Monoclinic Li2HgSiS3Se from first principles

Li2HgSiS3Se was built from Ag2HgSiS3Se (Cm) by replacing Ag by Li.

How was it computed?
The geometry is from PBEsol (VASP, 520 eV cutoff) under symmetry constraints. Single-point runs followed with G0W0@PBE (VASP). Values from the machine-learned potential MACE-MPA-0 follow a separate relaxation.

Computing times, on virtual CPUs of a shared Intel Xeon server
Method | k-points | One run
PBEsol (VASP) | 5×5×4 | 1.7 min on 1 CPU
r2SCAN (VASP) | 5×5×4 | 3.5 min on 1 CPU
HSE06 (VASP) | 3×3×3 | 2.2 min on 6 CPUs
G0W0@PBE (VASP) | 2×2×2 | 4.5 min on 8 CPUs
evGW0@r2SCAN (VASP) | 2×2×2 | 8.7 min on 16 CPUs
MACE-MPA-0 | n/a | under 1 s on 1 CPU
One run is the wall time to compute the 8-atom cell from scratch, at fixed geometry with those k-points, plus any analysis of its bands, orbitals and charges, which differs between methods. Semilocal runs correct the energies, forces and stresses of HSE06 (VASP) for a coarse k-mesh, and a single run's time leaves them out.

The G0W0@PBE gap is rough, as its basis and k-mesh aren't fully converged. Spin-orbit coupling is left out of the properties listed below, though the crystal holds Hg. The formation energy's elemental references include the S8 molecule.

What does the calculation predict?
Property | Method and value
Band gap (eV) | PBEsol gives 1.58, G0W0@PBE gives 2.81
Formation energy (eV/atom) | PBEsol gives −0.834, MACE-MPA-0 gives −0.812
Volume per atom (Å³) | PBEsol gives 21.02, MACE-MPA-0 gives 21.99
Mean static permittivity | PBEsol gives 10.6

In PBEsol the gap is indirect; the valence edge is mainly Se p and S p. The self-consistent evGW0@r2SCAN in the program VASP gives a band gap of 3.26 eV. The hybrid M11 in the program VASP has no result, as it failed a test of convergence.

What is known of its stability?
At 0 K, PBEsol finds no imaginary vibration at the zone centre.

Where are the atoms?
The crystal is monoclinic (Cm). Its primitive cell in POSCAR format:
Li2HgSiS3Se
1.0
3.9231 -3.876 0.0164
3.9231 3.876 0.0164
-3.8811 0 5.5136
Si S Se Li Hg
1 3 1 2 1
Direct
0.0183 0.0183 0.5189
0.112 0.112 0.2781
0.3458 0.9124 0.7571
0.9124 0.3458 0.7571
0.6644 0.6644 0.252
0.7618 0.2329 0.0003
0.2329 0.7618 0.0003
0.5082 0.5082 0.5084